Relaxed structures: Cd4Se3Te

Biaxial strain was applied to Cd4Se3Te in the (0001) plane. Positive strain is tensile. The atoms and the rest of the lattice relaxed, so that the only stress is the imposed one.

Cd4Se3Te (P3m1), -2.4% biaxial strain in the (0001) plane, relaxed in PBE (VASP):
{"group": "P3m1", "cell": {"a": 4.354, "c": 14.876}, "sites": [["Cd", "1a", 0, 0, 0.256], ["Cd", "1a", 0, 0, 0.7409], ["Cd", "1c", "2/3", "1/3", 0.0147], ["Cd", "1c", "2/3", "1/3", 0.4982], ["Se", "1a", 0, 0, 0.4363], ["Se", "1c", "2/3", "1/3", 0.1938], ["Se", "1c", "2/3", "1/3", 0.6788], ["Te", "1a", 0, 0, 0.933]]}

Cd4Se3Te (P3m1), -1.2% biaxial strain in the (0001) plane, relaxed in PBE (VASP):
{"group": "P3m1", "cell": {"a": 4.407, "c": 14.719}, "sites": [["Cd", "1a", 0, 0, 0.2547], ["Cd", "1a", 0, 0, 0.74], ["Cd", "1c", "2/3", "1/3", 0.0133], ["Cd", "1c", "2/3", "1/3", 0.4972], ["Se", "1a", 0, 0, 0.4374], ["Se", "1c", "2/3", "1/3", 0.195], ["Se", "1c", "2/3", "1/3", 0.6799], ["Te", "1a", 0, 0, 0.9343]]}

Cd4Se3Te (P3m1), +1.2% biaxial strain in the (0001) plane, relaxed in PBE (VASP):
{"group": "P3m1", "cell": {"a": 4.514, "c": 14.428}, "sites": [["Cd", "1a", 0, 0, 0.2528], ["Cd", "1a", 0, 0, 0.7377], ["Cd", "1c", "2/3", "1/3", 0.0108], ["Cd", "1c", "2/3", "1/3", 0.4951], ["Se", "1a", 0, 0, 0.4396], ["Se", "1c", "2/3", "1/3", 0.1971], ["Se", "1c", "2/3", "1/3", 0.6819], ["Te", "1a", 0, 0, 0.9365]]}

Cd4Se3Te (P3m1), +2.4% biaxial strain in the (0001) plane, relaxed in PBE (VASP):
{"group": "P3m1", "cell": {"a": 4.568, "c": 14.288}, "sites": [["Cd", "1a", 0, 0, 0.252], ["Cd", "1a", 0, 0, 0.7365], ["Cd", "1c", "2/3", "1/3", 0.0098], ["Cd", "1c", "2/3", "1/3", 0.494], ["Se", "1a", 0, 0, 0.4407], ["Se", "1c", "2/3", "1/3", 0.1983], ["Se", "1c", "2/3", "1/3", 0.6828], ["Te", "1a", 0, 0, 0.9376]]}

Cd4Se3Te (P3m1), +2.4% biaxial strain in the (0001) plane, other dimensions held, relaxed in PBE (VASP):
{"group": "P3m1", "cell": {"a": 4.568, "c": 14.571}, "sites": [["Cd", "1a", 0, 0, 0.2529], ["Cd", "1a", 0, 0, 0.7379], ["Cd", "1c", "2/3", "1/3", 0.0106], ["Cd", "1c", "2/3", "1/3", 0.4952], ["Se", "1a", 0, 0, 0.4395], ["Se", "1c", "2/3", "1/3", 0.1968], ["Se", "1c", "2/3", "1/3", 0.6819], ["Te", "1a", 0, 0, 0.937]]}
